Relaxed structures: B3N2P

In B3N2P, every P atom was replaced by As or Sb. Each began in the structure of B3N2P, and the atoms and the lattice relaxed within its symmetry.

B3N2P (C222), relaxed in rev-vdW-DF2 (VASP):
{"group": "C222", "cell": {"a": 3.965, "b": 11.846, "c": 3.966}, "sites": [["B", "4k", 0.25, 0.25, 0.1919], ["B", "8l", 0.2247, 0.425, 0.7614], ["N", "2a", 0, 0, 0], ["N", "2c", 0, 0.5, 0.5], ["N", "4g", 0, 0.3415, 0], ["P", "4h", 0, 0.1659, 0.5]]}

B3N2P (C222), relaxed in revTPSS (VASP):
{"group": "C222", "cell": {"a": 3.965, "b": 11.841, "c": 3.963}, "sites": [["B", "4k", 0.25, 0.25, 0.1904], ["B", "8l", 0.2243, 0.425, 0.7606], ["N", "2a", 0, 0, 0], ["N", "2c", 0, 0.5, 0.5], ["N", "4g", 0, 0.342, 0], ["P", "4h", 0, 0.1664, 0.5]]}

B3N2As (C222), relaxed in PBEsol (our DFT code):
{"group": "C222", "cell": {"a": 4.034, "b": 12.041, "c": 4.032}, "sites": [["As", "4h", 0, 0.1659, 0.5], ["B", "4k", 0.25, 0.25, 0.1744], ["B", "8l", 0.2174, 0.427, 0.7641], ["N", "2a", 0, 0, 0], ["N", "2c", 0, 0.5, 0.5], ["N", "4g", 0, 0.344, 0]]}

B3N2As (C222), relaxed in rev-vdW-DF2 (VASP):
{"group": "C222", "cell": {"a": 4.061, "b": 12.114, "c": 4.056}, "sites": [["As", "4h", 0, 0.1656, 0.5], ["B", "4k", 0.25, 0.25, 0.1755], ["B", "8l", 0.2171, 0.4269, 0.7637], ["N", "2a", 0, 0, 0], ["N", "2c", 0, 0.5, 0.5], ["N", "4g", 0, 0.344, 0]]}

B3N2As (C222), relaxed in revTPSS (VASP):
{"group": "C222", "cell": {"a": 4.056, "b": 12.097, "c": 4.047}, "sites": [["As", "4h", 0, 0.1662, 0.5], ["B", "4k", 0.25, 0.25, 0.1737], ["B", "8l", 0.2169, 0.4269, 0.7629], ["N", "2a", 0, 0, 0], ["N", "2c", 0, 0.5, 0.5], ["N", "4g", 0, 0.3445, 0]]}

B3N2As (C222), held on the lattice of B3N2P, relaxed in r2SCAN (our DFT code):
{"group": "C222", "cell": {"a": 3.964, "b": 11.838, "c": 3.962}, "sites": [["As", "4h", 0, 0.1659, 0.5], ["B", "4k", 0.25, 0.25, 0.175], ["B", "8l", 0.2181, 0.4271, 0.7641], ["N", "2a", 0, 0, 0], ["N", "2c", 0, 0.5, 0.5], ["N", "4g", 0, 0.3441, 0]]}

B3N2As (C222), held on the lattice of B3N2P, relaxed in PBEsol (our DFT code):
{"group": "C222", "cell": {"a": 3.947, "b": 11.795, "c": 3.952}, "sites": [["As", "4h", 0, 0.1665, 0.5], ["B", "4k", 0.25, 0.25, 0.1697], ["B", "8l", 0.2175, 0.4276, 0.7649], ["N", "2a", 0, 0, 0], ["N", "2c", 0, 0.5, 0.5], ["N", "4g", 0, 0.3446, 0]]}

B3N2As (C222), held on the lattice of B3N2P, relaxed in rev-vdW-DF2 (VASP):
{"group": "C222", "cell": {"a": 3.965, "b": 11.846, "c": 3.966}, "sites": [["As", "4h", 0, 0.1662, 0.5], ["B", "4k", 0.25, 0.25, 0.1703], ["B", "8l", 0.2172, 0.4275, 0.7647], ["N", "2a", 0, 0, 0], ["N", "2c", 0, 0.5, 0.5], ["N", "4g", 0, 0.3447, 0]]}
